Relaxed structures: Cd3S2Te

Biaxial strain was applied to Cd3S2Te in the (001) plane. Positive strain is tensile. Indices refer to the conventional cell of the ordered crystal (Cm). On the cubic axes of the simpler crystal in which S and Te aren't told apart, (001) is of the type {111}. The atoms and the rest of the lattice relaxed, so that the only stress is the imposed one.

Cd3S2Te (Cm), relaxed in PBEsol (VASP):
{"group": "Cm", "cell": {"a": 7.403, "b": 12.836, "c": 7.411, "beta": 109.37}, "sites": [["Cd", "2a", 0.1687, 0.5, 0.4989], ["Cd", "2a", 0.1834, 0, 0.9849], ["Cd", "4b", 0.1503, 0.3476, 0.9815], ["Cd", "4b", 0.1733, 0.1679, 0.5257], ["S", "2a", 0.0404, 0, 0.6232], ["S", "2a", 0.0427, 0.5, 0.1311], ["S", "4b", 0.0405, 0.3375, 0.6214], ["Te", "4b", 0.0433, 0.1685, 0.1274]]}

Cd3S2Te (Cm), +1.5% biaxial strain in the (001) plane, relaxed in HSE06 (VASP):
{"group": "Cm", "cell": {"a": 7.593, "b": 13.161, "c": 7.421, "beta": 109.87}, "sites": [["Cd", "2a", 0.169, 0.5, 0.5019], ["Cd", "2a", 0.1844, 0, 0.9879], ["Cd", "4b", 0.1516, 0.3471, 0.9852], ["Cd", "4b", 0.174, 0.1678, 0.5266], ["S", "2a", 0.0404, 0, 0.6212], ["S", "2a", 0.0418, 0.5, 0.1279], ["S", "4b", 0.0397, 0.3372, 0.6199], ["Te", "4b", 0.042, 0.1682, 0.1237]]}

Cd3S2Te (Cm), +1.5% biaxial strain in the (001) plane, relaxed in PBEsol (VASP):
{"group": "Cm", "cell": {"a": 7.514, "b": 13.028, "c": 7.338, "beta": 109.88}, "sites": [["Cd", "2a", 0.1487, 0, 0.0123], ["Cd", "2a", 0.1636, 0.5, 0.4972], ["Cd", "4b", 0.1592, 0.168, 0.4723], ["Cd", "4b", 0.1822, 0.3475, 0.0153], ["S", "2a", 0.2913, 0.5, 0.871], ["S", "2a", 0.2932, 0, 0.3796], ["S", "4b", 0.2939, 0.3373, 0.3811], ["Te", "4b", 0.2913, 0.1684, 0.8762]]}

Cd3S2Te (Cm), +1.5% biaxial strain in the (001) plane, relaxed in r2SCAN (VASP):
{"group": "Cm", "cell": {"a": 7.584, "b": 13.15, "c": 7.405, "beta": 109.87}, "sites": [["Cd", "2a", 0.1486, 0, 0.012], ["Cd", "2a", 0.1634, 0.5, 0.4975], ["Cd", "4b", 0.1594, 0.168, 0.4725], ["Cd", "4b", 0.1821, 0.3475, 0.0152], ["S", "2a", 0.2913, 0.5, 0.8713], ["S", "2a", 0.293, 0, 0.3793], ["S", "4b", 0.2939, 0.3374, 0.3809], ["Te", "4b", 0.2915, 0.1683, 0.8764]]}

Cd3S2Te (Cm), +3% biaxial strain in the (001) plane, relaxed in HSE06 (VASP):
{"group": "Cm", "cell": {"a": 7.705, "b": 13.356, "c": 7.357, "beta": 110.36}, "sites": [["Cd", "2a", 0.1697, 0.5, 0.505], ["Cd", "2a", 0.1854, 0, 0.9905], ["Cd", "4b", 0.1523, 0.3471, 0.988], ["Cd", "4b", 0.1747, 0.1677, 0.5282], ["S", "2a", 0.0402, 0, 0.6192], ["S", "2a", 0.0412, 0.5, 0.1261], ["S", "4b", 0.0389, 0.3371, 0.618], ["Te", "4b", 0.0408, 0.1681, 0.1204]]}

Cd3S2Te (Cm), +3% biaxial strain in the (001) plane, relaxed in PBEsol (VASP):
{"group": "Cm", "cell": {"a": 7.625, "b": 13.221, "c": 7.268, "beta": 110.39}, "sites": [["Cd", "2a", 0.171, 0.5, 0.5065], ["Cd", "2a", 0.186, 0, 0.9907], ["Cd", "4b", 0.1518, 0.3475, 0.9877], ["Cd", "4b", 0.1749, 0.1679, 0.5295], ["S", "2a", 0.0399, 0, 0.6181], ["S", "2a", 0.0415, 0.5, 0.1271], ["S", "4b", 0.0385, 0.3371, 0.6165], ["Te", "4b", 0.0406, 0.1682, 0.12]]}

Cd3S2Te (Cm), +3% biaxial strain in the (001) plane, relaxed in r2SCAN (VASP):
{"group": "Cm", "cell": {"a": 7.696, "b": 13.344, "c": 7.336, "beta": 110.38}, "sites": [["Cd", "2a", 0.1475, 0, 0.0091], ["Cd", "2a", 0.1625, 0.5, 0.494], ["Cd", "4b", 0.1586, 0.1679, 0.4706], ["Cd", "4b", 0.1813, 0.3474, 0.0122], ["S", "2a", 0.292, 0.5, 0.8733], ["S", "2a", 0.2933, 0, 0.3816], ["S", "4b", 0.2948, 0.3373, 0.3831], ["Te", "4b", 0.2927, 0.1682, 0.88]]}

Cd3S2Te (Cm), +4.5% biaxial strain in the (001) plane, relaxed in HSE06 (VASP):
{"group": "Cm", "cell": {"a": 7.817, "b": 13.55, "c": 7.296, "beta": 110.83}, "sites": [["Cd", "2a", 0.147, 0, 0.0068], ["Cd", "2a", 0.1634, 0.5, 0.4925], ["Cd", "4b", 0.1578, 0.1674, 0.4705], ["Cd", "4b", 0.1803, 0.3471, 0.0093], ["S", "2a", 0.2926, 0.5, 0.8757], ["S", "2a", 0.2933, 0, 0.3825], ["S", "4b", 0.295, 0.3371, 0.3837], ["Te", "4b", 0.2937, 0.1681, 0.8827]]}

Cd3S2Te (Cm), +4.5% biaxial strain in the (001) plane, relaxed in PBEsol (VASP):
{"group": "Cm", "cell": {"a": 7.736, "b": 13.414, "c": 7.203, "beta": 110.9}, "sites": [["Cd", "2a", 0.1717, 0.5, 0.5096], ["Cd", "2a", 0.187, 0, 0.9934], ["Cd", "4b", 0.1526, 0.3474, 0.9907], ["Cd", "4b", 0.1757, 0.1678, 0.5312], ["S", "2a", 0.0395, 0, 0.6158], ["S", "2a", 0.0409, 0.5, 0.1251], ["S", "4b", 0.0377, 0.3371, 0.6145], ["Te", "4b", 0.0394, 0.1681, 0.1166]]}

Cd3S2Te (Cm), +4.5% biaxial strain in the (001) plane, relaxed in r2SCAN (VASP):
{"group": "Cm", "cell": {"a": 7.808, "b": 13.538, "c": 7.271, "beta": 110.88}, "sites": [["Cd", "2a", 0.1465, 0, 0.0064], ["Cd", "2a", 0.1619, 0.5, 0.4911], ["Cd", "4b", 0.1578, 0.1678, 0.469], ["Cd", "4b", 0.1805, 0.3474, 0.0093], ["S", "2a", 0.2926, 0.5, 0.8753], ["S", "2a", 0.2936, 0, 0.3837], ["S", "4b", 0.2956, 0.3373, 0.3851], ["Te", "4b", 0.2939, 0.1682, 0.8833]]}

Cd3S2Te (Cm), +4.5% biaxial strain in the (001) plane, other dimensions held, relaxed in HSE06 (VASP):
{"group": "Cm", "cell": {"a": 7.817, "b": 13.55, "c": 7.527, "beta": 110.19}, "sites": [["Cd", "2a", 0.1667, 0.5, 0.5025], ["Cd", "2a", 0.1846, 0, 0.9893], ["Cd", "4b", 0.152, 0.3468, 0.9873], ["Cd", "4b", 0.175, 0.1666, 0.5252], ["S", "2a", 0.0411, 0.5, 0.1255], ["S", "2a", 0.0416, 0, 0.622], ["S", "4b", 0.0401, 0.3371, 0.6212], ["Te", "4b", 0.041, 0.1679, 0.1216]]}

Cd3S2Te (Cm), +4.5% biaxial strain in the (001) plane, other dimensions held, relaxed in PBEsol (VASP):
{"group": "Cm", "cell": {"a": 7.736, "b": 13.414, "c": 7.448, "beta": 110.17}, "sites": [["Cd", "2a", 0.1484, 0, 0.0109], ["Cd", "2a", 0.1654, 0.5, 0.4966], ["Cd", "4b", 0.1584, 0.1671, 0.4738], ["Cd", "4b", 0.1817, 0.3471, 0.0129], ["S", "2a", 0.2921, 0.5, 0.8737], ["S", "2a", 0.2923, 0, 0.3788], ["S", "4b", 0.2934, 0.337, 0.3797], ["Te", "4b", 0.2924, 0.168, 0.8785]]}

Cd3S2Te (Cm), +4.5% biaxial strain in the (001) plane, other dimensions held, relaxed in r2SCAN (VASP):
{"group": "Cm", "cell": {"a": 7.808, "b": 13.538, "c": 7.515, "beta": 110.16}, "sites": [["Cd", "2a", 0.1483, 0, 0.0106], ["Cd", "2a", 0.1654, 0.5, 0.4968], ["Cd", "4b", 0.1585, 0.167, 0.4739], ["Cd", "4b", 0.1816, 0.3471, 0.013], ["S", "2a", 0.292, 0, 0.3785], ["S", "2a", 0.2921, 0.5, 0.8739], ["S", "4b", 0.2935, 0.3372, 0.3796], ["Te", "4b", 0.2925, 0.168, 0.8786]]}
